Relaxed structures: SnGe3

In SnGe3, every Sn atom was replaced by Si or Pb. Each began in the structure of SnGe3, and the atoms and the lattice relaxed within its symmetry.

SnGe3 (R-3m), relaxed in SOGGA (VASP):
{"group": "R-3m", "cell": {"a": 4.151, "c": 40.774}, "sites": [["Ge", "6c", 0, 0, 0.0301], ["Ge", "6c", 0, 0, 0.2247], ["Ge", "6c", 0, 0, 0.2847], ["Sn", "6c", 0, 0, 0.4656]]}

SnGe3 (R-3m), relaxed in r2SCAN+rVV10 (our DFT code):
{"group": "R-3m", "cell": {"a": 4.162, "c": 40.838}, "sites": [["Ge", "6c", 0, 0, 0.0301], ["Ge", "6c", 0, 0, 0.2247], ["Ge", "6c", 0, 0, 0.2846], ["Sn", "6c", 0, 0, 0.4655]]}

SnGe3 (R-3m), relaxed in HSEsol (our DFT code):
{"group": "R-3m", "cell": {"a": 4.141, "c": 40.633}, "sites": [["Ge", "6c", 0, 0, 0.0301], ["Ge", "6c", 0, 0, 0.2245], ["Ge", "6c", 0, 0, 0.2845], ["Sn", "6c", 0, 0, 0.4656]]}

SiGe3 (R-3m), relaxed in SOGGA (VASP):
{"group": "R-3m", "cell": {"a": 3.95, "c": 38.679}, "sites": [["Ge", "6c", 0, 0, 0.0316], ["Ge", "6c", 0, 0, 0.217], ["Ge", "6c", 0, 0, 0.2803], ["Si", "6c", 0, 0, 0.4697]]}

SiGe3 (R-3m), relaxed in r2SCAN+rVV10 (our DFT code):
{"group": "R-3m", "cell": {"a": 3.956, "c": 38.742}, "sites": [["Ge", "6c", 0, 0, 0.0315], ["Ge", "6c", 0, 0, 0.2171], ["Ge", "6c", 0, 0, 0.2803], ["Si", "6c", 0, 0, 0.4697]]}

SiGe3 (R-3m), relaxed in HSE06 (our DFT code):
{"group": "R-3m", "cell": {"a": 3.973, "c": 38.911}, "sites": [["Ge", "6c", 0, 0, 0.0316], ["Ge", "6c", 0, 0, 0.217], ["Ge", "6c", 0, 0, 0.2803], ["Si", "6c", 0, 0, 0.4698]]}

SiGe3 (R-3m), relaxed in HSEsol (our DFT code):
{"group": "R-3m", "cell": {"a": 3.943, "c": 38.607}, "sites": [["Ge", "6c", 0, 0, 0.0315], ["Ge", "6c", 0, 0, 0.2171], ["Ge", "6c", 0, 0, 0.2803], ["Si", "6c", 0, 0, 0.4697]]}

PbGe3 (R-3m), relaxed in PBEsol (our DFT code):
{"group": "R-3m", "cell": {"a": 4.228, "c": 42.007}, "sites": [["Ge", "6c", 0, 0, 0.0295], ["Ge", "6c", 0, 0, 0.2275], ["Ge", "6c", 0, 0, 0.2859], ["Pb", "6c", 0, 0, 0.4647]]}

PbGe3 (R-3m), relaxed in SOGGA (VASP):
{"group": "R-3m", "cell": {"a": 4.204, "c": 41.809}, "sites": [["Ge", "6c", 0, 0, 0.0295], ["Ge", "6c", 0, 0, 0.2275], ["Ge", "6c", 0, 0, 0.286], ["Pb", "6c", 0, 0, 0.4648]]}

PbGe3 (R-3m), relaxed in r2SCAN+rVV10 (our DFT code):
{"group": "R-3m", "cell": {"a": 4.218, "c": 41.817}, "sites": [["Ge", "6c", 0, 0, 0.0295], ["Ge", "6c", 0, 0, 0.2273], ["Ge", "6c", 0, 0, 0.2858], ["Pb", "6c", 0, 0, 0.4647]]}

PbGe3 (R-3m), relaxed in HSE06 (our DFT code):
{"group": "R-3m", "cell": {"a": 4.243, "c": 41.861}, "sites": [["Ge", "6c", 0, 0, 0.0296], ["Ge", "6c", 0, 0, 0.2268], ["Ge", "6c", 0, 0, 0.2856], ["Pb", "6c", 0, 0, 0.4647]]}

PbGe3 (R-3m), relaxed in HSEsol (our DFT code):
{"group": "R-3m", "cell": {"a": 4.199, "c": 41.413}, "sites": [["Ge", "6c", 0, 0, 0.0297], ["Ge", "6c", 0, 0, 0.2267], ["Ge", "6c", 0, 0, 0.2857], ["Pb", "6c", 0, 0, 0.4647]]}

PbGe3 (R-3m), relaxed in LDA (CP2K):
{"group": "R-3m", "cell": {"a": 4.154, "c": 40.909}, "sites": [["Ge", "6c", 0, 0, 0.0298], ["Ge", "6c", 0, 0, 0.2261], ["Ge", "6c", 0, 0, 0.2853], ["Pb", "6c", 0, 0, 0.465]]}

PbGe3 (R-3m), held on the lattice of SnGe3, relaxed in r2SCAN (our DFT code):
{"group": "R-3m", "cell": {"a": 4.179, "c": 40.994}, "sites": [["Ge", "6c", 0, 0, 0.0297], ["Ge", "6c", 0, 0, 0.2271], ["Ge", "6c", 0, 0, 0.286], ["Pb", "6c", 0, 0, 0.4647]]}

PbGe3 (R-3m), held on the lattice of SnGe3, relaxed in PBEsol (our DFT code):
{"group": "R-3m", "cell": {"a": 4.172, "c": 40.969}, "sites": [["Ge", "6c", 0, 0, 0.0297], ["Ge", "6c", 0, 0, 0.2273], ["Ge", "6c", 0, 0, 0.2862], ["Pb", "6c", 0, 0, 0.4648]]}

PbGe3 (R-3m), held on the lattice of SnGe3, relaxed in SOGGA (VASP):
{"group": "R-3m", "cell": {"a": 4.151, "c": 40.776}, "sites": [["Ge", "6c", 0, 0, 0.0297], ["Ge", "6c", 0, 0, 0.2273], ["Ge", "6c", 0, 0, 0.2863], ["Pb", "6c", 0, 0, 0.4648]]}

PbGe3 (R-3m), held on the lattice of SnGe3, relaxed in r2SCAN+rVV10 (our DFT code):
{"group": "R-3m", "cell": {"a": 4.162, "c": 40.837}, "sites": [["Ge", "6c", 0, 0, 0.0297], ["Ge", "6c", 0, 0, 0.2271], ["Ge", "6c", 0, 0, 0.2861], ["Pb", "6c", 0, 0, 0.4647]]}

PbGe3 (R-3m), held on the lattice of SnGe3, relaxed in HSE06 (our DFT code):
{"group": "R-3m", "cell": {"a": 4.182, "c": 41.016}, "sites": [["Ge", "6c", 0, 0, 0.0298], ["Ge", "6c", 0, 0, 0.2266], ["Ge", "6c", 0, 0, 0.2858], ["Pb", "6c", 0, 0, 0.4648]]}

PbGe3 (R-3m), held on the lattice of SnGe3, relaxed in HSEsol (our DFT code):
{"group": "R-3m", "cell": {"a": 4.142, "c": 40.635}, "sites": [["Ge", "6c", 0, 0, 0.0298], ["Ge", "6c", 0, 0, 0.2266], ["Ge", "6c", 0, 0, 0.2858], ["Pb", "6c", 0, 0, 0.4648]]}
